Relaxed structures: ScS

In ScS, one Sc atom in 16 was replaced by Na, Mn or Nb. All runs used one cell of 32 atoms, in which the atoms and the lattice relaxed.

ScS (Fm-3m), relaxed in r2SCAN+rVV10 (our DFT code):
{"group": "Fm-3m", "cell": {"a": 5.194}, "sites": [["S", "4b", 0, 0, 0.5], ["Sc", "4a", 0, 0, 0]]}

Na substituting for Sc in ScS (Fm-3m), 1 in 16, relaxed in r2SCAN (our DFT code):
{"group": "Im-3m", "cell": {"a": 10.453}, "sites": [["Na", "2a", 0, 0, 0], ["S", "8c", 0.25, 0.25, 0.25], ["S", "12d", 0, 0.25, 0.5], ["S", "12e", 0, 0, 0.2539], ["Sc", "6b", 0, 0, 0.5], ["Sc", "24h", 0, 0.2532, 0.2532]]}

Na substituting for Sc in ScS (Fm-3m), 1 in 16, relaxed in PBEsol (our DFT code):
{"group": "Im-3m", "cell": {"a": 10.33}, "sites": [["Na", "2a", 0, 0, 0], ["S", "8c", 0.25, 0.25, 0.25], ["S", "12d", 0, 0.25, 0.5], ["S", "12e", 0, 0, 0.2536], ["Sc", "6b", 0, 0, 0.5], ["Sc", "24h", 0, 0.253, 0.253]]}

Na substituting for Sc in ScS (Fm-3m), 1 in 16, relaxed in SOGGA (VASP):
{"group": "Im-3m", "cell": {"a": 10.303}, "sites": [["Na", "2a", 0, 0, 0], ["S", "8c", 0.25, 0.25, 0.25], ["S", "12d", 0, 0.25, 0.5], ["S", "12e", 0, 0, 0.2532], ["Sc", "6b", 0, 0, 0.5], ["Sc", "24h", 0, 0.2529, 0.2529]]}

Na substituting for Sc in ScS (Fm-3m), 1 in 16, relaxed in r2SCAN+rVV10 (our DFT code):
{"group": "Im-3m", "cell": {"a": 10.419}, "sites": [["Na", "2a", 0, 0, 0], ["S", "8c", 0.25, 0.25, 0.25], ["S", "12d", 0, 0.25, 0.5], ["S", "12e", 0, 0, 0.2535], ["Sc", "6b", 0, 0, 0.5], ["Sc", "24h", 0, 0.253, 0.253]]}

Mn substituting for Sc in ScS (Fm-3m), 1 in 16, spin-polarized, relaxed in r2SCAN (our DFT code):
{"group": "Im-3m", "cell": {"a": 10.418}, "sites": [["Mn", "2a", 0, 0, 0], ["S", "8c", 0.25, 0.25, 0.25], ["S", "12d", 0, 0.25, 0.5], ["S", "12e", 0, 0, 0.2469], ["Sc", "6b", 0, 0, 0.5], ["Sc", "24h", 0, 0.2538, 0.2538]]}

Mn substituting for Sc in ScS (Fm-3m), 1 in 16, spin-polarized, relaxed in PBEsol (our DFT code):
{"group": "Im-3m", "cell": {"a": 10.282}, "sites": [["Mn", "2a", 0, 0, 0], ["S", "8c", 0.25, 0.25, 0.25], ["S", "12d", 0, 0.25, 0.5], ["S", "12e", 0, 0, 0.2459], ["Sc", "6b", 0, 0, 0.5], ["Sc", "24h", 0, 0.252, 0.252]]}

Mn substituting for Sc in ScS (Fm-3m), 1 in 16, spin-polarized, relaxed in SOGGA (VASP):
{"group": "Im-3m", "cell": {"a": 10.255}, "sites": [["Mn", "2a", 0, 0, 0], ["S", "8c", 0.25, 0.25, 0.25], ["S", "12d", 0, 0.25, 0.5], ["S", "12e", 0, 0, 0.2455], ["Sc", "6b", 0, 0, 0.5], ["Sc", "24h", 0, 0.2519, 0.2519]]}

Mn substituting for Sc in ScS (Fm-3m), 1 in 16, spin-polarized, relaxed in r2SCAN+rVV10 (our DFT code):
{"group": "Im-3m", "cell": {"a": 10.384}, "sites": [["Mn", "2a", 0, 0, 0], ["S", "8c", 0.25, 0.25, 0.25], ["S", "12d", 0, 0.25, 0.5], ["S", "12e", 0, 0, 0.2468], ["Sc", "6b", 0, 0, 0.5], ["Sc", "24h", 0, 0.2535, 0.2535]]}

Nb substituting for Sc in ScS (Fm-3m), 1 in 16, relaxed in r2SCAN (our DFT code):
{"group": "Im-3m", "cell": {"a": 10.398}, "sites": [["Nb", "2a", 0, 0, 0], ["S", "8c", 0.25, 0.25, 0.25], ["S", "12d", 0, 0.25, 0.5], ["S", "12e", 0, 0, 0.25], ["Sc", "6b", 0, 0, 0.5], ["Sc", "24h", 0, 0.2477, 0.2477]]}

Nb substituting for Sc in ScS (Fm-3m), 1 in 16, relaxed in PBEsol (our DFT code):
{"group": "Im-3m", "cell": {"a": 10.272}, "sites": [["Nb", "2a", 0, 0, 0], ["S", "8c", 0.25, 0.25, 0.25], ["S", "12d", 0, 0.25, 0.5], ["S", "12e", 0, 0, 0.2493], ["Sc", "6b", 0, 0, 0.5], ["Sc", "24h", 0, 0.2481, 0.2481]]}

Nb substituting for Sc in ScS (Fm-3m), 1 in 16, relaxed in SOGGA (VASP):
{"group": "Im-3m", "cell": {"a": 10.244}, "sites": [["Nb", "2a", 0, 0, 0], ["S", "8c", 0.25, 0.25, 0.25], ["S", "12d", 0, 0.25, 0.5], ["S", "12e", 0, 0, 0.249], ["Sc", "6b", 0, 0, 0.5], ["Sc", "24h", 0, 0.2482, 0.2482]]}

Nb substituting for Sc in ScS (Fm-3m), 1 in 16, relaxed in r2SCAN+rVV10 (our DFT code):
{"group": "Im-3m", "cell": {"a": 10.366}, "sites": [["Nb", "2a", 0, 0, 0], ["S", "8c", 0.25, 0.25, 0.25], ["S", "12d", 0, 0.25, 0.5], ["S", "12e", 0, 0, 0.2501], ["Sc", "6b", 0, 0, 0.5], ["Sc", "24h", 0, 0.2478, 0.2478]]}
